Relaxed structures: AlAs

A uniaxial stress strained AlAs along [111]. Positive strain is tensile. The atoms and the rest of the lattice relaxed, so that the only stress is the imposed one.

AlAs (F-43m), -1% uniaxial strain along [111], relaxed in PBEsol (Quantum ESPRESSO):
{"group": "R3m", "cell": {"a": 4.021, "c": 9.729}, "sites": [["Al", "3a", 0, 0, 0.9994], ["As", "3a", 0, 0, 0.2506]]}

AlAs (F-43m), -0.5% uniaxial strain along [111], relaxed in PBEsol (Quantum ESPRESSO):
{"group": "R3m", "cell": {"a": 4.016, "c": 9.778}, "sites": [["Al", "3a", 0, 0, 0.9997], ["As", "3a", 0, 0, 0.2503]]}

AlAs (F-43m), +0.5% uniaxial strain along [111], relaxed in PBEsol (Quantum ESPRESSO):
{"group": "R3m", "cell": {"a": 4.008, "c": 9.877}, "sites": [["Al", "3a", 0, 0, 0.0003], ["As", "3a", 0, 0, 0.2497]]}

AlAs (F-43m), +1% uniaxial strain along [111], relaxed in PBEsol (Quantum ESPRESSO):
{"group": "R3m", "cell": {"a": 4.004, "c": 9.926}, "sites": [["Al", "3a", 0, 0, 0.0006], ["As", "3a", 0, 0, 0.2494]]}

AlAs (F-43m), +1% uniaxial strain along [111], other dimensions held, relaxed in PBEsol (Quantum ESPRESSO):
{"group": "R3m", "cell": {"a": 4.012, "c": 9.926}, "sites": [["Al", "3a", 0, 0, 0.0005], ["As", "3a", 0, 0, 0.2495]]}
